Relaxed structures: Li2ZrO3

In Li2ZrO3, every Li atom was replaced by Na or K. Each began in the structure of Li2ZrO3, and the atoms and the lattice relaxed within its symmetry.

Li2ZrO3 (Cmmm), relaxed in HSE06 (VASP):
{"group": "Cmmm", "cell": {"a": 4.192, "b": 9.505, "c": 3.22}, "sites": [["Li", "4i", 0, 0.1568, 0], ["O", "2d", 0, 0, 0.5], ["O", "4i", 0, 0.3587, 0], ["Zr", "2c", 0, 0.5, 0.5]]}

Li2ZrO3 (Cmmm), relaxed in PBEsol (Quantum ESPRESSO):
{"group": "Cmmm", "cell": {"a": 4.197, "b": 9.486, "c": 3.209}, "sites": [["Li", "4i", 0, 0.1557, 0], ["O", "2d", 0, 0, 0.5], ["O", "4i", 0, 0.358, 0], ["Zr", "2c", 0, 0.5, 0.5]]}

Li2ZrO3 (Cmmm), relaxed in WC (GPAW):
{"group": "Cmmm", "cell": {"a": 4.198, "b": 9.577, "c": 3.207}, "sites": [["Li", "4i", 0, 0.1557, 0], ["O", "2d", 0, 0, 0.5], ["O", "4i", 0, 0.3596, 0], ["Zr", "2c", 0, 0.5, 0.5]]}

Li2ZrO3 (Cmmm), relaxed in LDA (SIESTA):
{"group": "Cmmm", "cell": {"a": 4.175, "b": 9.39, "c": 3.192}, "sites": [["Li", "4i", 0, 0.1555, 0], ["O", "2d", 0, 0, 0.5], ["O", "4i", 0, 0.3572, 0], ["Zr", "2c", 0, 0.5, 0.5]]}

Na2ZrO3 (Cmmm), unstable to distortion according to a learned potential, relaxed in PBEsol (Quantum ESPRESSO):
{"group": "Cmmm", "cell": {"a": 4.365, "b": 10.91, "c": 3.247}, "sites": [["Na", "4i", 0, 0.1605, 0], ["O", "2d", 0, 0, 0.5], ["O", "4i", 0, 0.3757, 0], ["Zr", "2c", 0, 0.5, 0.5]]}

Na2ZrO3 (Cmmm), unstable to distortion according to a learned potential, relaxed in r2SCAN (VASP):
{"group": "Cmmm", "cell": {"a": 4.373, "b": 10.825, "c": 3.261}, "sites": [["Na", "4i", 0, 0.1603, 0], ["O", "2d", 0, 0, 0.5], ["O", "4i", 0, 0.3744, 0], ["Zr", "2c", 0, 0.5, 0.5]]}

Na2ZrO3 (Cmmm), unstable to distortion according to a learned potential, relaxed in WC (GPAW):
{"group": "Cmmm", "cell": {"a": 4.359, "b": 10.919, "c": 3.241}, "sites": [["Na", "4i", 0, 0.1607, 0], ["O", "2d", 0, 0, 0.5], ["O", "4i", 0, 0.376, 0], ["Zr", "2c", 0, 0.5, 0.5]]}

Na2ZrO3 (Cmmm), unstable to distortion according to a learned potential, relaxed in LDA (SIESTA):
{"group": "Cmmm", "cell": {"a": 4.325, "b": 10.7, "c": 3.228}, "sites": [["Na", "4i", 0, 0.1602, 0], ["O", "2d", 0, 0, 0.5], ["O", "4i", 0, 0.3738, 0], ["Zr", "2c", 0, 0.5, 0.5]]}

K2ZrO3 (Cmmm), unstable to distortion according to a learned potential, relaxed in HSE06 (VASP):
{"group": "Cmmm", "cell": {"a": 4.554, "b": 12.984, "c": 3.27}, "sites": [["K", "4i", 0, 0.1648, 0], ["O", "2d", 0, 0, 0.5], ["O", "4i", 0, 0.3967, 0], ["Zr", "2c", 0, 0.5, 0.5]]}

K2ZrO3 (Cmmm), unstable to distortion according to a learned potential, relaxed in PBEsol (Quantum ESPRESSO):
{"group": "Cmmm", "cell": {"a": 4.54, "b": 12.739, "c": 3.255}, "sites": [["K", "4i", 0, 0.1654, 0], ["O", "2d", 0, 0, 0.5], ["O", "4i", 0, 0.3945, 0], ["Zr", "2c", 0, 0.5, 0.5]]}

K2ZrO3 (Cmmm), unstable to distortion according to a learned potential, relaxed in r2SCAN (VASP):
{"group": "Cmmm", "cell": {"a": 4.573, "b": 12.825, "c": 3.271}, "sites": [["K", "4i", 0, 0.1668, 0], ["O", "2d", 0, 0, 0.5], ["O", "4i", 0, 0.3948, 0], ["Zr", "2c", 0, 0.5, 0.5]]}

K2ZrO3 (Cmmm), unstable to distortion according to a learned potential, relaxed in WC (GPAW):
{"group": "Cmmm", "cell": {"a": 4.535, "b": 12.789, "c": 3.253}, "sites": [["K", "4i", 0, 0.1648, 0], ["O", "2d", 0, 0, 0.5], ["O", "4i", 0, 0.3952, 0], ["Zr", "2c", 0, 0.5, 0.5]]}

K2ZrO3 (Cmmm), unstable to distortion according to a learned potential, relaxed in LDA (SIESTA):
{"group": "Cmmm", "cell": {"a": 4.509, "b": 12.461, "c": 3.234}, "sites": [["K", "4i", 0, 0.1672, 0], ["O", "2d", 0, 0, 0.5], ["O", "4i", 0, 0.3925, 0], ["Zr", "2c", 0, 0.5, 0.5]]}
